Relaxed structures: In2AlGaSe4

In In2AlGaSe4, every Se atom was replaced by S or Te. Each began in the structure of In2AlGaSe4, and the atoms and the lattice relaxed within its symmetry.

In2AlGaSe4 (P1), relaxed in BEEF-vdW (VASP):
8
Lattice="-6.2629 -0.0195 -0.0302 3.039 -5.9006 -0.0074 1.6238 2.9725 6.5916" pbc="T T T"
Al -3.197 -2.893 -0.021
Se -1.556 -1.099 0.018
Se 1.541 -2.974 1.886
In 0.137 -0.048 2.538
In -1.778 -2.861 4.015
Se -3.075 0.019 4.669
Se -0.081 -1.861 6.534
Ga 1.609 -0.071 6.577

In2AlGaS4 (P1), relaxed in BEEF-vdW (VASP):
8
Lattice="-5.9709 0.0089 -0.0106 2.9221 -5.6826 0.0028 1.516 2.8282 6.5827" pbc="T T T"
S -1.636 -4.578 -0.004
Ga 0.006 -2.954 -0.002
S -1.444 -1.113 -0.004
S 1.499 -2.851 1.754
In -0.061 0.038 2.435
In -1.55 -2.823 4.141
S -2.95 -0.01 4.82
Al -1.513 0.081 6.575

In2AlGaS4 (P1), relaxed in r2SCAN (our DFT code):
8
Lattice="-5.943 0.046 -0.0098 2.9416 -5.4298 0.0003 1.4914 2.686 6.3104" pbc="T T T"
S -1.616 -4.415 -0.006
Ga 0.022 -2.827 -0.002
Al -3 -2.584 -0.008
S -1.399 -0.987 -0.003
S 1.5 -2.734 1.734
In -0.051 0.042 2.406
In -1.532 -2.663 3.895
S -2.947 0.005 4.567

In2AlGaS4 (P1), relaxed in HSE06 (our DFT code):
8
Lattice="-5.9428 0.0549 -0.0104 2.9491 -5.5129 0.0015 1.4876 2.7221 6.4768" pbc="T T T"
S -1.614 -4.455 -0.006
Ga 0.032 -2.869 -0.002
Al -2.992 -2.628 -0.008
S -1.387 -1.032 -0.003
S 1.511 -2.781 1.733
In -0.066 0.059 2.407
In -1.545 -2.683 4.062
S -2.938 0.002 4.735

In2AlGaTe4 (P1), relaxed in BEEF-vdW (VASP):
8
Lattice="-6.7708 -0.0614 0.0815 3.2514 -6.2085 -0.087 1.6625 3.1723 6.58" pbc="T T T"
Ga -0.036 -3.189 -0.008
Te -1.832 -5.196 0.083
Te 1.685 -3.056 2.046
In -0.333 0.092 2.709
In -1.538 -3.179 3.865
Te -3.498 -0.045 4.529
Te -0.058 2.095 6.491
Al -1.818 0.087 6.584

In2AlGaTe4 (P1), relaxed in r2SCAN (our DFT code):
8
Lattice="-6.6957 -0.0197 0.1 3.2495 -6.0544 -0.1569 1.6072 3.1385 6.4672" pbc="T T T"
Ga -0.019 -3.101 -0.036
Te -1.794 -5.067 0.051
Te 1.681 -3.02 1.981
In -0.369 0.046 2.634
In -1.475 -2.972 3.772
Te -3.506 0.078 4.432
Al -1.819 0.164 6.45
Te -0.056 2.131 6.358

In2AlGaTe4 (P1), relaxed in HSE06 (our DFT code):
8
Lattice="-6.6806 -0.0188 0.0639 3.2432 -6.0409 -0.0976 1.6374 3.087 6.46" pbc="T T T"
Te -1.8 -5.057 0.041
Ga -0.015 -3.104 -0.019
Te 1.667 -3.006 2.008
In -0.278 0.067 2.66
In -1.536 -3.018 3.764
Te -3.444 0.026 4.419
Al -1.782 0.123 6.446
Te -0.012 2.078 6.385

In2AlGaTe4 (P1), relaxed in LDA (CP2K):
8
Lattice="-6.5767 -0.0783 0.0814 3.1379 -5.8213 -0.112 1.621 3.0145 6.065" pbc="T T T"
Ga -0.04 -3.019 -0.016
Te -1.8 -4.977 0.072
Te 1.624 -2.884 2.015
In -0.266 0.008 2.602
In -1.552 -2.895 3.427
Te -3.421 -0.003 4.024
Te -0.038 2.095 5.958
Al -1.779 0.136 6.056

In2AlGaS4 (P1), held on the lattice of In2AlGaSe4, relaxed in PBEsol (our DFT code):
8
Lattice="-6.1655 -0.0009 -0.0016 3.0078 -5.5118 -0.0007 1.5609 2.7467 6.0687" pbc="T T T"
S -1.704 -4.457 0.011
Al -3.134 -2.648 -0.002
S 1.523 -2.806 1.711
In -0.272 0.118 2.362
In -1.368 -2.863 3.71
S -3.073 0.035 4.352
Ga 1.552 -0.13 6.063
S 0.089 1.687 6.059

In2AlGaS4 (P1), held on the lattice of In2AlGaSe4, relaxed in BEEF-vdW (VASP):
8
Lattice="-6.263 -0.0238 0.0049 3.035 -5.9003 0.0084 1.5892 2.9381 6.5606" pbc="T T T"
S -1.731 -4.666 0.02
Ga -0.023 -3.057 0.007
S 1.554 -3.011 1.717
In -0.35 0.149 2.387
In -1.317 -3.122 4.19
S -3.126 0.026 4.855
Al -1.605 0.062 6.565
S 0.043 1.675 6.554

In2AlGaS4 (P1), held on the lattice of In2AlGaSe4, relaxed in r2SCAN (our DFT code):
8
Lattice="-6.2065 0.0294 0.0006 3.055 -5.6701 -0.0041 1.5555 2.8131 6.3752" pbc="T T T"
Ga -0.002 -2.935 -0.002
Al -3.142 -2.711 -0.002
S -1.478 -1.13 0.017
S 1.551 -2.937 1.695
In -0.328 0.141 2.381
In -1.29 -2.966 3.991
S -3.104 0.11 4.676
S -0.148 -1.696 6.356

In2AlGaS4 (P1), held on the lattice of In2AlGaSe4, relaxed in HSE06 (our DFT code):
8
Lattice="-6.2069 0.0368 -0.0077 3.0618 -5.7179 0.0046 1.5605 2.8281 6.4863" pbc="T T T"
Ga 0.005 -2.959 0.001
S -1.472 -1.159 0.014
S 1.558 -2.958 1.696
In -0.326 0.151 2.377
In -1.289 -2.991 4.11
S -3.092 0.104 4.785
S -0.143 -1.696 6.47
Al -1.578 0.096 6.479
